Relaxed structures: Cu2Al

In Cu2Al, every Al atom was replaced by Ga, Ag or Sn. Each began in the structure of Cu2Al, and the atoms and the lattice relaxed within its symmetry.

Cu2Al (P-3m1), relaxed in PBEsol+D3 (GPAW):
{"group": "P-3m1", "cell": {"a": 4.064, "c": 4.975}, "sites": [["Al", "2d", "1/3", "2/3", 0.6827], ["Cu", "1a", 0, 0, 0], ["Cu", "1b", 0, 0, 0.5], ["Cu", "2d", "1/3", "2/3", 0.1778]]}

Cu2Al (P-3m1), relaxed in r2SCAN+SOC (our DFT code):
{"group": "P-3m1", "cell": {"a": 4.115, "c": 5.044}, "sites": [["Al", "2d", "1/3", "2/3", 0.6829], ["Cu", "1a", 0, 0, 0], ["Cu", "1b", 0, 0, 0.5], ["Cu", "2d", "1/3", "2/3", 0.1772]]}

Cu2Al (P-3m1), relaxed in MS-PBEl (VASP):
{"group": "P-3m1", "cell": {"a": 4.129, "c": 5.041}, "sites": [["Al", "2d", "1/3", "2/3", 0.6885], ["Cu", "1a", 0, 0, 0], ["Cu", "1b", 0, 0, 0.5], ["Cu", "2d", "1/3", "2/3", 0.1818]]}

Cu2Al (P-3m1), relaxed in HSE06 (our DFT code):
{"group": "P-3m1", "cell": {"a": 4.152, "c": 5.103}, "sites": [["Al", "2d", "1/3", "2/3", 0.6826], ["Cu", "1a", 0, 0, 0], ["Cu", "1b", 0, 0, 0.5], ["Cu", "2d", "1/3", "2/3", 0.1784]]}

Cu2Ga (P-3m1), unstable to distortion according to a learned potential, relaxed in PBEsol (our DFT code):
{"group": "P-3m1", "cell": {"a": 4.119, "c": 5.053}, "sites": [["Cu", "1a", 0, 0, 0], ["Cu", "1b", 0, 0, 0.5], ["Cu", "2d", "1/3", "2/3", 0.1966], ["Ga", "2d", "1/3", "2/3", 0.7031]]}

Cu2Ga (P-3m1), unstable to distortion according to a learned potential, relaxed in PBEsol+D3 (GPAW):
{"group": "P-3m1", "cell": {"a": 4.077, "c": 4.998}, "sites": [["Cu", "1a", 0, 0, 0], ["Cu", "1b", 0, 0, 0.5], ["Cu", "2d", "1/3", "2/3", 0.1856], ["Ga", "2d", "1/3", "2/3", 0.6921]]}

Cu2Ga (P-3m1), unstable to distortion according to a learned potential, relaxed in r2SCAN+SOC (our DFT code):
{"group": "P-3m1", "cell": {"a": 4.13, "c": 5.072}, "sites": [["Cu", "1a", 0, 0, 0], ["Cu", "1b", 0, 0, 0.5], ["Cu", "2d", "1/3", "2/3", 0.1927], ["Ga", "2d", "1/3", "2/3", 0.6995]]}

Cu2Ga (P-3m1), unstable to distortion according to a learned potential, relaxed in MS-PBEl (VASP) (doubtful: this method may have relaxed the cell to another structure than the given one):
{"group": "P-3m1", "cell": {"a": 4.155, "c": 5.045}, "sites": [["Cu", "1a", 0, 0, 0], ["Cu", "1b", 0, 0, 0.5], ["Cu", "2d", "1/3", "2/3", 0.2314], ["Ga", "2d", "1/3", "2/3", 0.7348]]}

Cu2Ga (P-3m1), unstable to distortion according to a learned potential, relaxed in HSE06 (our DFT code):
{"group": "P-3m1", "cell": {"a": 4.171, "c": 5.14}, "sites": [["Cu", "1a", 0, 0, 0], ["Cu", "1b", 0, 0, 0.5], ["Cu", "2d", "1/3", "2/3", 0.1894], ["Ga", "2d", "1/3", "2/3", 0.6958]]}

Cu2Ag (P-3m1), unstable to distortion according to a learned potential, relaxed in r2SCAN (our DFT code):
{"group": "P-3m1", "cell": {"a": 4.222, "c": 5.24}, "sites": [["Ag", "2d", "1/3", "2/3", 0.6654], ["Cu", "1a", 0, 0, 0], ["Cu", "1b", 0, 0, 0.5], ["Cu", "2d", "1/3", "2/3", 0.1518]]}

Cu2Ag (P-3m1), unstable to distortion according to a learned potential, relaxed in PBEsol (our DFT code):
{"group": "P-3m1", "cell": {"a": 4.203, "c": 5.183}, "sites": [["Ag", "2d", "1/3", "2/3", 0.6652], ["Cu", "1a", 0, 0, 0], ["Cu", "1b", 0, 0, 0.5], ["Cu", "2d", "1/3", "2/3", 0.1533]]}

Cu2Ag (P-3m1), unstable to distortion according to a learned potential, relaxed in PBEsol+D3 (GPAW):
{"group": "P-3m1", "cell": {"a": 4.158, "c": 5.12}, "sites": [["Ag", "2d", "1/3", "2/3", 0.6594], ["Cu", "1a", 0, 0, 0], ["Cu", "1b", 0, 0, 0.5], ["Cu", "2d", "1/3", "2/3", 0.1475]]}

Cu2Ag (P-3m1), unstable to distortion according to a learned potential, relaxed in r2SCAN+SOC (our DFT code):
{"group": "P-3m1", "cell": {"a": 4.222, "c": 5.239}, "sites": [["Ag", "2d", "1/3", "2/3", 0.6654], ["Cu", "1a", 0, 0, 0], ["Cu", "1b", 0, 0, 0.5], ["Cu", "2d", "1/3", "2/3", 0.1519]]}

Cu2Ag (P-3m1), unstable to distortion according to a learned potential, relaxed in MS-PBEl (VASP):
{"group": "P-3m1", "cell": {"a": 4.217, "c": 5.221}, "sites": [["Ag", "2d", "1/3", "2/3", 0.6639], ["Cu", "1a", 0, 0, 0], ["Cu", "1b", 0, 0, 0.5], ["Cu", "2d", "1/3", "2/3", 0.1501]]}

Cu2Ag (P-3m1), unstable to distortion according to a learned potential, relaxed in HSE06 (our DFT code):
{"group": "P-3m1", "cell": {"a": 4.278, "c": 5.321}, "sites": [["Ag", "2d", "1/3", "2/3", 0.6655], ["Cu", "1a", 0, 0, 0], ["Cu", "1b", 0, 0, 0.5], ["Cu", "2d", "1/3", "2/3", 0.1526]]}

Cu2Sn (P-3m1), unstable to distortion according to a learned potential, relaxed in r2SCAN (our DFT code):
{"group": "P-3m1", "cell": {"a": 4.435, "c": 5.492}, "sites": [["Cu", "1a", 0, 0, 0], ["Cu", "1b", 0, 0, 0.5], ["Cu", "2d", "1/3", "2/3", 0.214], ["Sn", "2d", "1/3", "2/3", 0.7257]]}

Cu2Sn (P-3m1), unstable to distortion according to a learned potential, relaxed in PBEsol (our DFT code):
{"group": "P-3m1", "cell": {"a": 4.406, "c": 5.466}, "sites": [["Cu", "1a", 0, 0, 0], ["Cu", "1b", 0, 0, 0.5], ["Cu", "2d", "1/3", "2/3", 0.1896], ["Sn", "2d", "1/3", "2/3", 0.709]]}

Cu2Sn (P-3m1), unstable to distortion according to a learned potential, relaxed in PBEsol+D3 (GPAW):
{"group": "P-3m1", "cell": {"a": 4.375, "c": 5.363}, "sites": [["Cu", "1a", 0, 0, 0], ["Cu", "1b", 0, 0, 0.5], ["Cu", "2d", "1/3", "2/3", 0.1959], ["Sn", "2d", "1/3", "2/3", 0.7098]]}

Cu2Sn (P-3m1), unstable to distortion according to a learned potential, relaxed in r2SCAN+SOC (our DFT code):
{"group": "P-3m1", "cell": {"a": 4.434, "c": 5.495}, "sites": [["Cu", "1a", 0, 0, 0], ["Cu", "1b", 0, 0, 0.5], ["Cu", "2d", "1/3", "2/3", 0.2194], ["Sn", "2d", "1/3", "2/3", 0.7294]]}

Cu2Sn (P-3m1), unstable to distortion according to a learned potential, relaxed in HSE06 (our DFT code):
{"group": "P-3m1", "cell": {"a": 4.438, "c": 5.661}, "sites": [["Cu", "1a", 0, 0, 0], ["Cu", "1b", 0, 0, 0.5], ["Cu", "2d", "1/3", "2/3", 0.1958], ["Sn", "2d", "1/3", "2/3", 0.7173]]}

Cu2Sn (P-3m1), held on the lattice of Cu2Al, relaxed in r2SCAN (our DFT code):
{"group": "P-3m1", "cell": {"a": 4.115, "c": 5.045}, "sites": [["Cu", "1a", 0, 0, 0], ["Cu", "1b", 0, 0, 0.5], ["Cu", "2d", "1/3", "2/3", 0.1823], ["Sn", "2d", "1/3", "2/3", 0.6988]]}

Cu2Sn (P-3m1), held on the lattice of Cu2Al, relaxed in PBEsol (our DFT code):
{"group": "P-3m1", "cell": {"a": 4.108, "c": 5.033}, "sites": [["Cu", "1a", 0, 0, 0], ["Cu", "1b", 0, 0, 0.5], ["Cu", "2d", "1/3", "2/3", 0.1821], ["Sn", "2d", "1/3", "2/3", 0.6985]]}

Cu2Sn (P-3m1), held on the lattice of Cu2Al, relaxed in PBEsol+D3 (GPAW):
{"group": "P-3m1", "cell": {"a": 4.064, "c": 4.975}, "sites": [["Cu", "1a", 0, 0, 0], ["Cu", "1b", 0, 0, 0.5], ["Cu", "2d", "1/3", "2/3", 0.1797], ["Sn", "2d", "1/3", "2/3", 0.6958]]}

Cu2Sn (P-3m1), held on the lattice of Cu2Al, relaxed in r2SCAN+SOC (our DFT code):
{"group": "P-3m1", "cell": {"a": 4.115, "c": 5.044}, "sites": [["Cu", "1a", 0, 0, 0], ["Cu", "1b", 0, 0, 0.5], ["Cu", "2d", "1/3", "2/3", 0.1825], ["Sn", "2d", "1/3", "2/3", 0.699]]}

Cu2Sn (P-3m1), held on the lattice of Cu2Al, relaxed in MS-PBEl (VASP):
{"group": "P-3m1", "cell": {"a": 4.13, "c": 5.036}, "sites": [["Cu", "1a", 0, 0, 0], ["Cu", "1b", 0, 0, 0.5], ["Cu", "2d", "1/3", "2/3", 0.1817], ["Sn", "2d", "1/3", "2/3", 0.6978]]}

Cu2Sn (P-3m1), held on the lattice of Cu2Al, relaxed in HSE06 (our DFT code):
{"group": "P-3m1", "cell": {"a": 4.153, "c": 5.102}, "sites": [["Cu", "1a", 0, 0, 0], ["Cu", "1b", 0, 0, 0.5], ["Cu", "2d", "1/3", "2/3", 0.1812], ["Sn", "2d", "1/3", "2/3", 0.6982]]}
